Relaxed structures: SiGe

In SiGe, a fraction x of the Si atoms was replaced by Sn. Every composition used one cell of 8 atoms with 4 of these sites, and the atoms and the lattice relaxed.

SnSi3Ge4 (P-43m), relaxed in r2SCAN (our DFT code):
{"group": "P-43m", "cell": {"a": 5.687}, "sites": [["Ge", "4e", 0.2614, 0.2614, 0.7386], ["Si", "3c", 0, 0.5, 0.5], ["Sn", "1a", 0, 0, 0]]}

SnSi3Ge4 (P-43m), relaxed in AM05 (VASP):
{"group": "P-43m", "cell": {"a": 5.702}, "sites": [["Ge", "4e", 0.2614, 0.2614, 0.7386], ["Si", "3c", 0, 0.5, 0.5], ["Sn", "1a", 0, 0, 0]]}

SnSi3Ge4 (P-43m), relaxed in LDA (CP2K):
{"group": "P-43m", "cell": {"a": 5.611}, "sites": [["Ge", "4e", 0.2607, 0.2607, 0.7393], ["Si", "3c", 0, 0.5, 0.5], ["Sn", "1a", 0, 0, 0]]}

SnSiGe2 (P-4m2), relaxed in AM05 (VASP):
{"group": "P-4m2", "cell": {"a": 4.12, "c": 5.877}, "sites": [["Ge", "2g", 0, 0.5, 0.7259], ["Si", "1c", 0.5, 0.5, 0.5], ["Sn", "1a", 0, 0, 0]]}

SnSiGe2 (P-4m2), relaxed in SCAN (VASP):
{"group": "P-4m2", "cell": {"a": 4.109, "c": 5.864}, "sites": [["Ge", "2g", 0, 0.5, 0.7256], ["Si", "1c", 0.5, 0.5, 0.5], ["Sn", "1a", 0, 0, 0]]}

Sn3SiGe4 (P-43m), relaxed in AM05 (VASP):
{"group": "P-43m", "cell": {"a": 5.99}, "sites": [["Ge", "4e", 0.2627, 0.2627, 0.2627], ["Si", "1b", 0.5, 0.5, 0.5], ["Sn", "3d", 0, 0, 0.5]]}

Sn3SiGe4 (P-43m), relaxed in LDA (CP2K):
{"group": "P-43m", "cell": {"a": 5.879}, "sites": [["Ge", "4e", 0.2619, 0.2619, 0.2619], ["Si", "1b", 0.5, 0.5, 0.5], ["Sn", "3d", 0, 0, 0.5]]}

SnGe (F-43m), relaxed in AM05 (VASP):
{"group": "F-43m", "cell": {"a": 6.14}, "sites": [["Ge", "4d", 0.25, 0.25, 0.75], ["Sn", "4a", 0, 0, 0]]}

SnGe (F-43m), relaxed in SCAN (VASP):
{"group": "F-43m", "cell": {"a": 6.132}, "sites": [["Ge", "4d", 0.25, 0.25, 0.75], ["Sn", "4a", 0, 0, 0]]}
